Monoclinic Cr3V2O8 from first principles

The starting structure is that of Mn3V2O8 (Cmce), with Mn replaced by Cr.

VASP relaxed the atoms and the lattice in PBE+U, with PBE PAW potentials (O, V_pv, Cr_pv), a 520 eV cutoff, Gaussian smearing of 0.05 eV, U = 3.25 eV on V d, U = 3.7 eV on Cr d and 4×4×3 k-points along the computed cell's own vectors. r2SCAN was run once at that geometry, with no U, from the same starting spins. Its potential for Cr has the 3p shell in the core. The spins are collinear and spin–orbit coupling is left out, so no moment has an orbital part. An atom's moment is the part within a sphere round it, so the atoms' moments needn't add up to the cell's. In a test, such moments on V to Ni lay typically 0.2 to 0.4 μB from measured ordered moments. In a test, a search of spin orders like the one below ended with antiparallel spins for three in four known antiferromagnets, and with parallel ones for seven in eight ferromagnets.

Computing times, on virtual CPUs of a shared server
Method | k-points | Work | Runs | Total CPU time
PBE+U (VASP) | 4×4×3 | 1 cell of 26 atoms, relaxed | 16 | 16 h
r2SCAN (VASP) | 4×4×3 | 1 cell of 26 atoms, fixed geometry | 1 | 2.2 h
A total includes any relaxation, mostly from another method's geometry, and further runs for band edges, spin states, other properties or references, whose cells and meshes can differ.

The PBE+U formation energy is against the pure elements, each relaxed by the same method but with no U on V or Cr. It includes the fitted corrections of Wang et al. (2021) that the Materials Project uses: −0.687 eV for each O, −1.700 eV for each V and −1.999 eV for each Cr. In a test on known compounds, such values lay typically 0.05 eV per atom from measured enthalpies, and over 0.18 in one case of ten. It doesn't show whether the crystal is stable against other compounds.

The crystal is monoclinic (P21). Its 26-atom cell in JSON:
{"lattice_angstrom": [[2.9481, -5.8276, 0.0], [3.0408, 5.8751, 0.0], [0.0, 0.0, 8.4966]], "species": ["O", "O", "O", "O", "O", "O", "O", "O", "O", "O", "O", "O", "O", "O", "O", "O", "V", "V", "V", "V", "Cr", "Cr", "Cr", "Cr", "Cr", "Cr"], "fractional": [[0.3759, 0.1423, 0.4821], [0.1254, 0.3538, 0.5105], [0.1242, 0.3572, 0.9821], [0.3747, 0.1457, 0.0105], [0.6382, 0.8677, 0.5108], [0.8618, 0.6313, 0.4829], [0.862, 0.6318, 0.0108], [0.6383, 0.8682, 0.9829], [0.4933, 0.5018, 0.7402], [0.5089, 0.4908, 0.2604], [0.7451, 0.2355, 0.7613], [0.2443, 0.7679, 0.2432], [0.7551, 0.264, 0.2613], [0.0069, 0.9977, 0.2402], [0.9913, 0.0087, 0.7604], [0.2559, 0.7316, 0.7432], [0.133, 0.8731, 0.6138], [0.8641, 0.1206, 0.384], [0.3672, 0.6264, 0.1138], [0.636, 0.3789, 0.884], [0.3834, 0.1249, 0.2503], [0.1167, 0.3746, 0.7503], [0.8823, 0.6262, 0.2525], [0.6179, 0.8733, 0.7525], [0.499, 0.4939, 0.4978], [0.0011, 0.0055, 0.9978]]}

Spin moments in μB, in the same order of atoms:
PBE+U: −0.06 −0.05 −0.06 −0.05 −0.05 −0.05 −0.05 −0.05 −0.05 −0.05 −0.08 −0.03 −0.08 −0.05 −0.05 −0.03 1.90 1.15 1.90 1.15 2.98 2.98 2.97 2.97 3.01 3.01
r2SCAN: −0.05 −0.04 −0.05 −0.04 −0.04 −0.04 −0.04 −0.04 −0.03 −0.02 −0.07 −0.02 −0.07 −0.03 −0.02 −0.02 1.79 1.22 1.79 1.22 2.94 2.94 2.93 2.93 2.97 2.97

Property | Method and value
Net spin moment of the 26-atom cell | PBE+U gives 24.00 μB, r2SCAN gives 23.99 μB
Formation energy | PBE+U gives −2.330 eV/atom
Volume | PBE+U gives 11.45 Å³ per atom

In PBE+U the state given has parallel spins, and a gap at the computed k-points. Its spins started with sizes of 3 μB on V and 4 μB on Cr. The crystal was first relaxed from a start with parallel spins, and two other patterns of signs were then tried at that geometry. The first state was taken further. The nearest other had antiparallel spins that cancel, and lay 27 meV per atom of Cr or V above it. An order that wasn't tried may lie lower. While the symmetry was kept, the lowest of these states had partly filled d levels and no gap. So it was relaxed again with no symmetry, which lets the d orbitals fill otherwise. That lowered it by 13 meV per atom, and gave the structure and values here. The orders weren't compared again. Any distortions of under 0.02 Å were then averaged out. The crystal started in the space group Cmce and ended in P21. That change may belong to this one state at 0 K, and need not be seen in a sample.